Relaxed structures: FePd3Cu3Al

Biaxial strain was applied to FePd3Cu3Al in the (001) plane. Positive strain is tensile. The atoms and the rest of the lattice relaxed, so that the only stress is the imposed one.

FePd3Cu3Al (P-4m2), +0.8% biaxial strain in the (001) plane, spin-polarized, relaxed in PBEsol (VASP):
{"group": "P-4m2", "cell": {"a": 3.724, "c": 7.52}, "sites": [["Al", "1d", 0, 0, 0.5], ["Cu", "1c", 0.5, 0.5, 0.5], ["Cu", "2g", 0, 0.5, 0.2529], ["Fe", "1a", 0, 0, 0], ["Pd", "1b", 0.5, 0.5, 0], ["Pd", "2g", 0, 0.5, 0.7398]]}

FePd3Cu3Al (P-4m2), +1.6% biaxial strain in the (001) plane, spin-polarized, relaxed in PBEsol (VASP):
{"group": "P-4m2", "cell": {"a": 3.754, "c": 7.444}, "sites": [["Al", "1d", 0, 0, 0.5], ["Cu", "1c", 0.5, 0.5, 0.5], ["Cu", "2g", 0, 0.5, 0.2531], ["Fe", "1a", 0, 0, 0], ["Pd", "1b", 0.5, 0.5, 0], ["Pd", "2g", 0, 0.5, 0.7396]]}

FePd3Cu3Al (P-4m2), +2.4% biaxial strain in the (001) plane, spin-polarized, relaxed in PBEsol (VASP):
{"group": "P-4m2", "cell": {"a": 3.783, "c": 7.363}, "sites": [["Al", "1d", 0, 0, 0.5], ["Cu", "1c", 0.5, 0.5, 0.5], ["Cu", "2g", 0, 0.5, 0.2534], ["Fe", "1a", 0, 0, 0], ["Pd", "1b", 0.5, 0.5, 0], ["Pd", "2g", 0, 0.5, 0.7394]]}

FePd3Cu3Al (P-4m2), +2.4% biaxial strain in the (001) plane, other dimensions held, spin-polarized, relaxed in PBEsol (VASP):
{"group": "P-4m2", "cell": {"a": 3.783, "c": 7.595}, "sites": [["Al", "1d", 0, 0, 0.5], ["Cu", "1c", 0.5, 0.5, 0.5], ["Cu", "2g", 0, 0.5, 0.252], ["Fe", "1a", 0, 0, 0], ["Pd", "1b", 0.5, 0.5, 0], ["Pd", "2g", 0, 0.5, 0.7394]]}
